Computed properties of Zr4RhMn (I422)

Zr4RhMn was modelled from Zr4RhCo (I422) by replacing Co by Mn.

r2SCAN: meta-GGA DFT (VASP), gave the structure
PBEsol: plane-wave DFT (VASP), relaxed for itself
PET-OMat-S: machine-learned potential, relaxed for itself
N12: plane-wave DFT (VASP), relaxed for itself

Computing times, on virtual CPUs of a shared Intel Xeon server
Method | k-points | One run
r2SCAN (VASP) | 9×9×9 | 3.4 min on 6 CPUs
PBEsol (VASP) | 9×9×9 | 3.5 min on 1 CPU
N12 (VASP) | 9×9×9 | 2 min on 2 CPUs
PET-OMat-S | n/a | under 1 s on 1 CPU
One run is the wall time to compute the 6-atom cell from scratch, at fixed geometry with those k-points, plus any analysis of its bands, orbitals and charges, which differs between methods.

The properties listed below are for a state with no moment on Mn. The formation energy's elemental references include antiferromagnetic fcc Mn. N12 is a nonseparable gradient functional of the Minnesota family, fitted to molecules and solids. The density of states is a broadened average over interpolated bands, and can be 20% or more from the value at the Fermi level itself.

data_Zr4RhMn
_symmetry_space_group_name_H-M 'I422'
_symmetry_Int_Tables_number 97
_cell_length_a 6.347
_cell_length_b 6.347
_cell_length_c 5.838
_cell_angle_alpha 90
_cell_angle_beta 90
_cell_angle_gamma 90
loop_
_atom_site_label
_atom_site_fract_x
_atom_site_fract_y
_atom_site_fract_z
Mn1 0 0 0
Zr1 0.3229 0.1771 0.25
Rh1 0 0 0.5

Method | Formation energy (eV/atom) | Volume per atom (Å³) | Bulk modulus (GPa) | Density of states at E_F (states/eV per atom)
r2SCAN | −0.227 | 19.60 | n/a | 0.99
PBEsol | −0.293 | 18.95 | n/a | 1.13
PET-OMat-S | −0.294 | 19.61 | 113 | n/a
N12 | −0.305 | 19.07 | n/a | 1.19

It has no band gap in r2SCAN, and the states at the Fermi level are mainly Zr d and Mn d.

At 0 K, PET-OMat-S finds no imaginary vibration in a supercell of 48 atoms.